Relaxed structures: SnSi7

The amount of Al in SnSi7 was varied, by putting it in place of one Sn atom in cells of 64 and 32 atoms. In each cell the atoms and the lattice relaxed.

Al substituting for Sn in SnSi7 (R3), 12.5% Al, relaxed in PBE:
{"group": "R3", "cell": {"a": 19.46, "c": 11.595}, "sites": [["Al", "3a", 0, 0, 0.138], ["Si", "3a", 0, 0, 0.3595], ["Si", "3a", 0, 0, 0.8789], ["Si", "9b", 0.0125, 0.3815, 0.3841], ["Si", "9b", 0.0129, 0.8828, 0.3828], ["Si", "9b", 0.0132, 0.3823, 0.8843], ["Si", "9b", 0.0134, 0.8821, 0.8846], ["Si", "9b", 0.0359, 0.8209, 0.2172], ["Si", "9b", 0.0365, 0.8211, 0.7171], ["Si", "9b", 0.0448, 0.1899, 0.9469], ["Si", "9b", 0.0456, 0.1903, 0.4446], ["Si", "9b", 0.046, 0.6906, 0.4433], ["Si", "9b", 0.0461, 0.6909, 0.9435], ["Si", "9b", 0.1349, 0.018, 0.1152], ["Si", "9b", 0.1422, 0.0215, 0.6125], ["Si", "9b", 0.1444, 0.4537, 0.4455], ["Si", "9b", 0.1456, 0.4549, 0.9431], ["Si", "9b", 0.1667, 0.8328, 0.2036], ["Si", "9b", 0.1672, 0.3347, 0.7044], ["Si", "9b", 0.1801, 0.7148, 0.2169], ["Si", "9b", 0.183, 0.7158, 0.7194], ["Sn", "3a", 0, 0, 0.6452], ["Sn", "9b", 0.0003, 0.4998, 0.6414], ["Sn", "9b", 0.0003, 0.5002, 0.1424]]}

Al substituting for Sn in SnSi7 (R3), 25% Al, relaxed in PBE:
{"group": "R3", "cell": {"a": 9.705, "c": 23.139}, "sites": [["Al", "3a", 0, 0, 0.9307], ["Si", "3a", 0, 0, 0.0608], ["Si", "3a", 0, 0, 0.314], ["Si", "3a", 0, 0, 0.5658], ["Si", "3a", 0, 0, 0.8205], ["Si", "9b", 0.0372, 0.2704, 0.9423], ["Si", "9b", 0.0419, 0.2845, 0.1948], ["Si", "9b", 0.0427, 0.2864, 0.693], ["Si", "9b", 0.0428, 0.2852, 0.444], ["Si", "9b", 0.0969, 0.6935, 0.7249], ["Si", "9b", 0.0975, 0.6928, 0.2252], ["Si", "9b", 0.0985, 0.6929, 0.4756], ["Si", "9b", 0.0995, 0.6977, 0.9742], ["Sn", "3a", 0, 0, 0.1768], ["Sn", "3a", 0, 0, 0.4287], ["Sn", "3a", 0, 0, 0.6809]]}
